SnSi3O8 (P3)

This crystal was derived from GeSi3O8 (P3; itself made from SiO2 by substitution) by replacing Ge by Sn.

The geometry is from PBEsol (GPAW, 800 eV cutoff) under symmetry constraints. Single-point runs followed with the hybrid HSE06 (VASP). Values from the machine-learned potential SevenNet-0+D3(BJ) follow a separate relaxation.

Computing times, on virtual CPUs of a shared server
Method | k-points | One run
PBEsol (GPAW) | 6×6×3 | 3.3 min on 4 CPUs
r2SCAN (VASP) | 6×6×3 | not given
HSE06 (VASP) | 3×3×2 | not given
SevenNet-0+D3(BJ) | n/a | under 1 s on 1 CPU
One run is the wall time to compute the 12-atom cell from scratch, at fixed geometry with those k-points, plus any analysis of its bands, orbitals and charges, which differs between methods.

A machine-learned potential finds that this structure, once disturbed, distorts and gains at least 10 meV per atom.

Property | PBEsol | HSE06 | SevenNet-0+D3(BJ)
Band gap (eV) | 3.44 | 5.33 | n/a
Formation energy (eV/atom) | −2.394 | n/a | −2.456
Volume per atom (Å³) | 17.56 | n/a | 17.48
Harmonic-mean electron mass (m_e) | 0.731 | n/a | n/a

In PBEsol the gap is nearly direct; the valence edge is mainly O p; the conduction edge is mainly Sn s, O s and O p.

At 0 K, local-orbital PBEsol in the program CP2K finds it unstable, with imaginary vibration at the zone centre (down to 69i cm⁻¹).

The crystal is trigonal (P3). Its primitive cell in fractional coordinates:
a, b, c = 5.185, 5.185, 9.054 Å; α, β, γ = 90°, 90°, 120°
O 0.965 0.3366 0.9872
O 0.4308 0.4311 0.5083
O 0.5689 0.9997 0.5083
O 0.6634 0.6284 0.9872
O 0.0003 0.5692 0.5083
O 0.6667 0.3333 0.7457
O 0.3333 0.6667 0.2695
O 0.3716 0.035 0.9872
Si 0.6667 0.3333 0.9247
Si 0.6667 0.3333 0.5667
Si 0.3333 0.6667 0.4481
Sn 0.3333 0.6667 0.0589